Computed properties of ScIrCo2 (P4/mmm)

ScIrCo2 was derived from HfIrRh2 (P4/mmm) by replacing Hf by Sc, then replacing Rh by Co.

Method
We optimised the atoms and lattice with plane-wave r2SCAN in our DFT code, keeping the symmetry. We then ran the hybrid HSE06 (our DFT code) and PBEsol+SOC (VASP) on the result. For comparison we relaxed it with PBEsol (our DFT code).

Computing times, on virtual CPUs of a shared AMD EPYC server
Method | k-points | One run
r2SCAN (our DFT code) | 9×9×9 | 26 s on 1 CPU
r2SCAN (VASP) | 9×9×9 | not given
PBEsol (our DFT code) | 9×9×9 | 22 s on 1 CPU
PBEsol+SOC (VASP) | 9×9×9 | not given
v2-sregTM (VASP) | 9×9×9 | not given
LAK (VASP) | 9×9×9 | not given
HSE06 (our DFT code) | 7×7×7 | 58 s on 2 CPUs
HSEsol (our DFT code) | 7×7×7 | 67 s on 2 CPUs
RPA@r2SCAN (VASP) | n/a | not given
PBEsol+DMFT (w2dynamics) | 16×16×16 | not given
One run is the wall time to compute the 4-atom cell from scratch, at fixed geometry with those k-points, plus any analysis of its bands, orbitals and charges, which differs between methods. The RPA's time for a cell covers about twenty starts of its program, on the primitive cell and several k-meshes, which count as one run. DMFT's k-points and times are for primitive cells, which can have fewer atoms, and one run covers its bands and all the iterations of its loop.

A machine-learned potential finds that this structure, once disturbed, distorts and gains at least 30 meV per atom. The properties listed below are for a state with no moment on Co. HSE06 tends to make a metal's bands too wide and its moments too large, so a GGA is often nearer to measurement. The density of states is a broadened average over interpolated bands, and can be 20% or more from the value at the Fermi level itself. A review of the runs doubts the density of states, formation energy and volume per atom from r2SCAN (our DFT code), v2-sregTM (VASP), LAK (VASP), HSE06 (our DFT code) and HSEsol (our DFT code), as a missing or small moment may come from starting with too little spin, or none.

Structure
The crystal is tetragonal (P4/mmm). Its primitive cell in POSCAR format:
ScIrCo2
1.0
3.7737 0 0
0 3.7737 0
0 0 3.6857
Co Sc Ir
2 1 1
Direct
0 0.5 0.5
0.5 0 0.5
0 0 0
0.5 0.5 0

Stability
At 0 K, PBEsol finds no imaginary vibration at the zone centre, though the machine-learned potential MACE-MPA-0 finds it unstable, with imaginary vibration in a supercell of 32 atoms (down to 58i cm⁻¹). The RPA's numerical error is about 5 meV per atom in a crystal with a clear gap and 15 in one without, or at times three times that, so it doesn't resolve smaller differences. Its formation energies count from magnetic elements whose own energies can be 0.1 to 0.2 eV per atom off. In RPA@r2SCAN (VASP), at the r2SCAN geometry, this crystal's formation energy from the elements is −0.209 eV/atom.

Properties
Property | Method and value
Formation energy (eV/atom) | r2SCAN gives −0.134, PBEsol gives −0.246
Volume per atom (Å³) | r2SCAN gives 13.12, PBEsol gives 12.90
Bulk modulus (GPa) | PBEsol gives 214
Density of states at E_F (states/eV per atom) | r2SCAN gives 1.24, HSE06 gives 0.73, PBEsol gives 1.39, PBEsol+SOC gives 1.44
Shear modulus (GPa) | PBEsol gives 93
Debye temperature from elasticity (K) | PBEsol gives 405
Highest phonon at Γ (cm⁻¹) | PBEsol gives 298

It has no band gap in r2SCAN, and the states at the Fermi level are mainly Co d. It has none in HSE06 or HSEsol either. The machine-learned potential MACE-MPA-0 disagrees on the shear modulus, giving 52 GPa. Dynamical mean-field theory (PBEsol+DMFT in w2dynamics; U = 7.3 eV and J = 0.88 eV on Co d) describes the paramagnet at 600 K. Such results depend on U and J. The paramagnet is a Fermi liquid. It has a mass enhancement of 1.7 and no large unscreened d moment.